Relaxed structures: Ca2BiF

Films of Ca2BiF were cut with (001) or (100) faces. Each has the bulk's composition, and bare surfaces. Indices refer to the conventional cell of the ordered crystal (P4/nmm). The in-plane lattice was held at the bulk's, and all atoms relaxed.

Ca2BiF (P4/nmm), relaxed in PBEsol (our DFT code):
{"group": "P4/nmm", "origin": 2, "cell": {"a": 4.64, "c": 8.788}, "sites": [["Bi", "2c", 0.25, 0.25, 0.2843], ["Ca", "2a", 0.25, 0.75, 0], ["Ca", "2c", 0.25, 0.25, 0.6501], ["F", "2c", 0.25, 0.25, 0.918]]}

Ca2BiF (P4/nmm), relaxed in r2SCAN (our DFT code):
{"group": "P4/nmm", "origin": 2, "cell": {"a": 4.677, "c": 8.856}, "sites": [["Bi", "2c", 0.25, 0.25, 0.2838], ["Ca", "2a", 0.25, 0.75, 0], ["Ca", "2c", 0.25, 0.25, 0.6501], ["F", "2c", 0.25, 0.25, 0.9174]]}

Ca2BiF (P4/nmm), relaxed in r2SCAN+D3(BJ)-ATM+SOC (our DFT code):
{"group": "P4/nmm", "origin": 2, "cell": {"a": 4.647, "c": 8.809}, "sites": [["Bi", "2c", 0.25, 0.25, 0.284], ["Ca", "2a", 0.25, 0.75, 0], ["Ca", "2c", 0.25, 0.25, 0.6492], ["F", "2c", 0.25, 0.25, 0.9175]]}

Ca2BiF (P4/nmm), relaxed in optB88-vdW (SIESTA):
{"group": "P4/nmm", "origin": 2, "cell": {"a": 4.69, "c": 8.857}, "sites": [["Bi", "2c", 0.25, 0.25, 0.2847], ["Ca", "2a", 0.25, 0.75, 0], ["Ca", "2c", 0.25, 0.25, 0.6492], ["F", "2c", 0.25, 0.25, 0.9179]]}

The (001) surface of Ca2BiF (P4/nmm), 8.8 Å film, relaxed in HSE06 (our DFT code):
8
Lattice="4.697 0 0 0 4.697 0 0 0 19.1496" pbc="T T F"
Ca 0 2.349 6.56
Bi 2.349 0 6.972
F 0 2.349 8.849
Ca 0 0 9.575
Ca 2.349 2.349 9.575
F 2.349 0 10.3
Bi 0 2.349 12.178
Ca 2.349 0 12.589

The (001) surface of Ca2BiF (P4/nmm), 8.8 Å film, relaxed in PBEsol (our DFT code):
8
Lattice="4.6395 0 0 0 4.6395 0 0 0 19.1496" pbc="T T F"
Ca 0 2.32 6.59
Bi 2.32 0 6.997
F 0 2.32 8.864
Ca 0 0 9.575
Ca 2.32 2.32 9.575
F 2.32 0 10.285
Bi 0 2.32 12.153
Ca 2.32 0 12.56

The (001) surface of Ca2BiF (P4/nmm), 8.8 Å film, relaxed in r2SCAN (our DFT code):
8
Lattice="4.6769 0 0 0 4.6769 0 0 0 19.1496" pbc="T T F"
Ca 0 2.338 6.565
Bi 2.338 0 6.983
F 0 2.338 8.855
Ca 0 0 9.575
Ca 2.338 2.338 9.575
F 2.338 0 10.295
Bi 0 2.338 12.166
Ca 2.338 0 12.585

The (001) surface of Ca2BiF (P4/nmm), 8.8 Å film, relaxed in r2SCAN+D3(BJ)-ATM+SOC (our DFT code):
8
Lattice="4.6476 0 0 0 4.6476 0 0 0 19.1496" pbc="T T F"
Ca 0 2.324 6.566
Bi 2.324 0 6.994
F 0 2.324 8.859
Ca 0 0 9.575
Ca 2.324 2.324 9.575
F 2.324 0 10.29
Bi 0 2.324 12.155
Ca 2.324 0 12.584

The (001) surface of Ca2BiF (P4/nmm), 8.8 Å film, relaxed in optB88-vdW (SIESTA):
8
Lattice="4.6898 0 0 0 4.6898 0 0 0 19.1496" pbc="T T F"
Ca 0 2.345 6.559
Bi 2.345 0 6.96
F 0 2.345 8.858
Ca 0 0 9.575
Ca 2.345 2.345 9.575
F 2.345 0 10.291
Bi 0 2.345 12.189
Ca 2.345 0 12.59

The (100) surface of Ca2BiF (P4/nmm), 11.6 Å film, relaxed in HSE06 (our DFT code):
20
Lattice="4.697 0 0 0 8.8732 0 0 0 22.2791" pbc="T T F"
Ca 0 8.309 6.19
Bi 2.349 6.266 6.422
F 2.349 0.939 6.461
Ca 2.349 3.173 6.901
Ca 2.349 0 8.638
F 0 8.209 8.632
Ca 0 5.843 8.829
Bi 0 2.583 8.878
Ca 0 0.074 11.14
F 2.349 0.816 11.14
Ca 2.349 3.171 11.14
Bi 2.349 6.465 11.14
Bi 0 2.583 13.401
Ca 0 5.843 13.451
Ca 2.349 0 13.641
F 0 8.209 13.648
Ca 2.349 3.173 15.379
F 2.349 0.939 15.819
Bi 2.349 6.266 15.858
Ca 0 8.309 16.089

The (100) surface of Ca2BiF (P4/nmm), 11.6 Å film, relaxed in PBEsol (our DFT code):
20
Lattice="4.6395 0 0 0 8.788 0 0 0 22.2791" pbc="T T F"
Ca 0 8.315 6.285
F 2.32 0.924 6.505
Bi 2.32 6.236 6.507
Ca 2.32 3.149 6.944
Ca 2.32 0 8.698
F 0 8.131 8.739
Bi 0 2.542 8.902
Ca 0 5.78 8.857
Ca 0 0.009 11.14
F 2.32 0.762 11.14
Ca 2.32 3.111 11.14
Bi 2.32 6.353 11.14
Bi 0 2.542 13.377
Ca 0 5.78 13.422
F 0 8.131 13.54
Ca 2.32 0 13.581
Ca 2.32 3.149 15.335
F 2.32 0.924 15.774
Bi 2.32 6.236 15.772
Ca 0 8.315 15.994

The (100) surface of Ca2BiF (P4/nmm), 11.6 Å film, relaxed in r2SCAN (our DFT code):
20
Lattice="4.6769 0 0 0 8.8568 0 0 0 22.2791" pbc="T T F"
Ca 0 8.362 6.248
F 2.338 0.928 6.49
Bi 2.338 6.282 6.462
Ca 2.338 3.174 6.908
Ca 2.338 0.002 8.679
F 0 8.188 8.712
Ca 0 5.826 8.835
Bi 0 2.564 8.876
Ca 0 0.022 11.14
F 2.338 0.785 11.14
Ca 2.338 3.143 11.14
Bi 2.338 6.416 11.14
Bi 0 2.564 13.404
Ca 0 5.826 13.444
Ca 2.338 0.002 13.6
F 0 8.188 13.568
Ca 2.338 3.174 15.371
F 2.338 0.928 15.789
Bi 2.338 6.282 15.817
Ca 0 8.362 16.031

The (100) surface of Ca2BiF (P4/nmm), 11.6 Å film, relaxed in r2SCAN+D3(BJ)-ATM+SOC (our DFT code):
20
Lattice="4.6476 0 0 0 8.8084 0 0 0 22.2791" pbc="T T F"
Ca 0 8.34 6.26
F 2.324 0.916 6.498
Bi 2.324 6.251 6.491
Ca 2.324 3.16 6.916
Ca 2.324 0.002 8.698
F 0 8.144 8.743
Bi 0 2.548 8.888
Ca 0 5.787 8.851
Ca 0 0.011 11.14
F 2.324 0.771 11.14
Ca 2.324 3.127 11.14
Bi 2.324 6.369 11.14
Bi 0 2.548 13.391
Ca 0 5.787 13.428
F 0 8.144 13.536
Ca 2.324 0.002 13.581
Ca 2.324 3.16 15.363
F 2.324 0.916 15.781
Bi 2.324 6.251 15.788
Ca 0 8.34 16.019

The (100) surface of Ca2BiF (P4/nmm), 11.6 Å film, relaxed in optB88-vdW (SIESTA):
20
Lattice="4.6898 0 0 0 8.8578 0 0 0 22.2791" pbc="T T F"
Ca 0 8.392 6.239
Bi 2.345 6.286 6.437
F 2.345 0.92 6.453
Ca 2.345 3.176 6.908
F 0 8.196 8.725
Ca 2.345 8.844 8.681
Ca 0 5.82 8.824
Bi 0 2.57 8.882
Ca 0 0.007 11.14
F 2.345 0.773 11.14
Ca 2.345 3.154 11.14
Bi 2.345 6.401 11.14
Bi 0 2.57 13.397
Ca 0 5.82 13.456
F 0 8.196 13.554
Ca 2.345 8.844 13.598
Ca 2.345 3.176 15.371
F 2.345 0.92 15.826
Bi 2.345 6.286 15.843
Ca 0 8.392 16.04
